Mg2CdPbO4 (P4mm)

This crystal was built from Mg2CdSnO4 (P4mm; itself made from SnO by substitution) by replacing Sn by Pb.

VASP relaxed the cell in rev-vdW-DF2, with PBE PAW potentials (O, Mg, Cd, Pb_d), a 520 eV cutoff, Gaussian smearing of 0.1 eV. That geometry also served for the hybrid PBE0@PBE (GPAW) and r2SCAN (VASP).

Computing times, on virtual CPUs of a shared server
Method | k-points | One run
rev-vdW-DF2 (VASP) | 10×10×5 | not given
r2SCAN (VASP) | 10×10×5 | not given
PBE0@PBE (GPAW) | 5×5×3 | 4.8 min on 4 CPUs
One run is the wall time to compute the 8-atom cell from scratch, at fixed geometry with those k-points, plus any analysis of its bands, orbitals and charges, which differs between methods.

A machine-learned potential finds that this structure, once disturbed, distorts and gains at least 194 meV per atom. The PBE0@PBE k-mesh misses a band edge, which was reached by a step of 0.41 eV along the rev-vdW-DF2 bands. Spin-orbit coupling is left out of the properties listed below, though the crystal holds Pb.

Property | Method and value
Band gap (eV) | rev-vdW-DF2 gives 0.22, PBE0@PBE gives 2.08, r2SCAN gives 0.53
Formation energy (eV/atom) | rev-vdW-DF2 gives −1.708
Volume per atom (Å³) | rev-vdW-DF2 gives 15.30

The crystal is tetragonal (P4mm). Its primitive cell in POSCAR format:
Mg2CdPbO4
1.0
4.0012 0 0
0 4.0012 0
0 0 7.6434
O Mg Cd Pb
4 2 1 1
Direct
0.5 0 0.9472
0 0.5 0.9472
0.5 0 0.5544
0 0.5 0.5544
0 0 0.624
0.5 0.5 0.9059
0 0 0.0686
0.5 0.5 0.3983

Mg has 4 O at 2.03 to 2.07 Å; Cd has 4 O at 2.21 Å; Pb has 4 O at 2.33 Å.